Crystal record: KTaS3 (R3m)

KTaS3 was derived from LiNbO3 (R3c) by replacing Li by K, then replacing O by S, then replacing Nb by Ta.

Method
VASP relaxed the cell in r2SCAN, with PBE PAW potentials (S, K_sv, Ta_pv), a 450 eV cutoff, Gaussian smearing of 0.02 eV. That geometry also served for the hybrid PBE0 (PySCF) and TPSS (Quantum ESPRESSO). A copy was also relaxed with PBEsol (Quantum ESPRESSO).

Computing times, on virtual CPUs of a shared Intel Xeon server
Method | k-points | One run
r2SCAN (VASP) | 5×5×5 | not given
r2SCAN (GPAW) | 5×5×5 | not given
PBEsol (Quantum ESPRESSO) | 5×5×5 | 2.5 min on 1 CPU
TPSS (Quantum ESPRESSO) | 5×5×5 | 4.8 min on 1 CPU
PBE0 (PySCF) | 3×3×3 | not given
One run is the wall time to compute the 5-atom cell from scratch, at fixed geometry with those k-points, plus any analysis of its bands, orbitals and charges, which differs between methods.

A machine-learned potential finds that this structure, once disturbed, distorts and gains at least 18 meV per atom. The PBE0 k-mesh misses a band edge, which was reached by a step of 0.49 eV along the r2SCAN bands. The formation energy's elemental references include the S8 molecule.

Structure
The crystal is trigonal, R3m (No. 160, hexagonal axes), with a = 6.872 Å, c = 8.599 Å. Its sites are K 3a (0, 0, 0.515); S 9b (0.3255, 0.1628, 0.189); Ta 3a (0, 0, 0.975). Ta has 6 S at 2.28 to 2.67 Å.

Properties
Property | r2SCAN | PBE0 | PBEsol | TPSS
Band gap (eV) | 0.78 | 1.90 | 0.15 | 0.68
Formation energy (eV/atom) | −1.198 | n/a | −1.040 | n/a
Volume per atom (Å³) | 23.44 | n/a | 22.55 | n/a
Harmonic-mean electron mass (m_e) | 0.469 | n/a | n/a | 0.475
Harmonic-mean hole mass (m_e) | 0.67 | n/a | n/a | 0.68

In r2SCAN the gap is indirect; the valence edge is mainly S p; the conduction edge is mainly Ta d.

Stability
The machine-learned potential PET-OMAD-S relaxes the crystal into a higher symmetry, or very nearly so.